Relaxed structures: AuCu

Biaxial strain was applied to AuCu in the (001) plane. Positive strain is tensile. The atoms and the rest of the lattice relaxed, so that the only stress is the imposed one.

AuCu (P4/mmm), relaxed in PBEsol (GPAW):
{"group": "P4/mmm", "cell": {"a": 2.8, "c": 3.681}, "sites": [["Au", "1a", 0, 0, 0], ["Cu", "1d", 0.5, 0.5, 0.5]]}

AuCu (P4/mmm), relaxed in LDA (our DFT code):
{"group": "P4/mmm", "cell": {"a": 2.759, "c": 3.622}, "sites": [["Au", "1a", 0, 0, 0], ["Cu", "1d", 0.5, 0.5, 0.5]]}

AuCu (P4/mmm), -1% biaxial strain in the (001) plane, relaxed in PBEsol (GPAW):
{"group": "P4/mmm", "cell": {"a": 2.772, "c": 3.737}, "sites": [["Au", "1a", 0, 0, 0], ["Cu", "1d", 0.5, 0.5, 0.5]]}

AuCu (P4/mmm), -1% biaxial strain in the (001) plane, relaxed in LDA (our DFT code):
{"group": "P4/mmm", "cell": {"a": 2.731, "c": 3.677}, "sites": [["Au", "1a", 0, 0, 0], ["Cu", "1d", 0.5, 0.5, 0.5]]}

AuCu (P4/mmm), -1% biaxial strain in the (001) plane, relaxed in r2SCAN (our DFT code):
{"group": "P4/mmm", "cell": {"a": 2.779, "c": 3.742}, "sites": [["Au", "1a", 0, 0, 0], ["Cu", "1d", 0.5, 0.5, 0.5]]}

AuCu (P4/mmm), -0.5% biaxial strain in the (001) plane, relaxed in PBEsol (GPAW):
{"group": "P4/mmm", "cell": {"a": 2.786, "c": 3.708}, "sites": [["Au", "1a", 0, 0, 0], ["Cu", "1d", 0.5, 0.5, 0.5]]}

AuCu (P4/mmm), -0.5% biaxial strain in the (001) plane, relaxed in LDA (our DFT code):
{"group": "P4/mmm", "cell": {"a": 2.745, "c": 3.65}, "sites": [["Au", "1a", 0, 0, 0], ["Cu", "1d", 0.5, 0.5, 0.5]]}

AuCu (P4/mmm), -0.5% biaxial strain in the (001) plane, relaxed in r2SCAN (our DFT code):
{"group": "P4/mmm", "cell": {"a": 2.793, "c": 3.713}, "sites": [["Au", "1a", 0, 0, 0], ["Cu", "1d", 0.5, 0.5, 0.5]]}

AuCu (P4/mmm), +0.5% biaxial strain in the (001) plane, relaxed in PBEsol (GPAW):
{"group": "P4/mmm", "cell": {"a": 2.814, "c": 3.654}, "sites": [["Au", "1a", 0, 0, 0], ["Cu", "1d", 0.5, 0.5, 0.5]]}

AuCu (P4/mmm), +0.5% biaxial strain in the (001) plane, relaxed in LDA (our DFT code):
{"group": "P4/mmm", "cell": {"a": 2.773, "c": 3.593}, "sites": [["Au", "1a", 0, 0, 0], ["Cu", "1d", 0.5, 0.5, 0.5]]}

AuCu (P4/mmm), +0.5% biaxial strain in the (001) plane, relaxed in r2SCAN (our DFT code):
{"group": "P4/mmm", "cell": {"a": 2.822, "c": 3.661}, "sites": [["Au", "1a", 0, 0, 0], ["Cu", "1d", 0.5, 0.5, 0.5]]}

AuCu (P4/mmm), +1% biaxial strain in the (001) plane, relaxed in PBEsol (GPAW) (doubtful):
{"group": "P4/mmm", "cell": {"a": 2.828, "c": 3.618}, "sites": [["Au", "1a", 0, 0, 0], ["Cu", "1d", 0.5, 0.5, 0.5]]}

AuCu (P4/mmm), +1% biaxial strain in the (001) plane, relaxed in LDA (our DFT code):
{"group": "P4/mmm", "cell": {"a": 2.786, "c": 3.561}, "sites": [["Au", "1a", 0, 0, 0], ["Cu", "1d", 0.5, 0.5, 0.5]]}

AuCu (P4/mmm), +1% biaxial strain in the (001) plane, relaxed in r2SCAN (our DFT code):
{"group": "P4/mmm", "cell": {"a": 2.836, "c": 3.624}, "sites": [["Au", "1a", 0, 0, 0], ["Cu", "1d", 0.5, 0.5, 0.5]]}

AuCu (P4/mmm), +1% biaxial strain in the (001) plane, relaxed in rev-vdW-DF2 (CP2K):
{"group": "P4/mmm", "cell": {"a": 2.841, "c": 3.674}, "sites": [["Au", "1a", 0, 0, 0], ["Cu", "1d", 0.5, 0.5, 0.5]]}

AuCu (P4/mmm), +1% biaxial strain in the (001) plane, other dimensions held, relaxed in PBEsol (GPAW):
{"group": "P4/mmm", "cell": {"a": 2.828, "c": 3.681}, "sites": [["Au", "1a", 0, 0, 0], ["Cu", "1d", 0.5, 0.5, 0.5]]}

AuCu (P4/mmm), +1% biaxial strain in the (001) plane, other dimensions held, relaxed in LDA (our DFT code):
{"group": "P4/mmm", "cell": {"a": 2.786, "c": 3.622}, "sites": [["Au", "1a", 0, 0, 0], ["Cu", "1d", 0.5, 0.5, 0.5]]}

AuCu (P4/mmm), +1% biaxial strain in the (001) plane, other dimensions held, relaxed in r2SCAN (our DFT code):
{"group": "P4/mmm", "cell": {"a": 2.836, "c": 3.688}, "sites": [["Au", "1a", 0, 0, 0], ["Cu", "1d", 0.5, 0.5, 0.5]]}
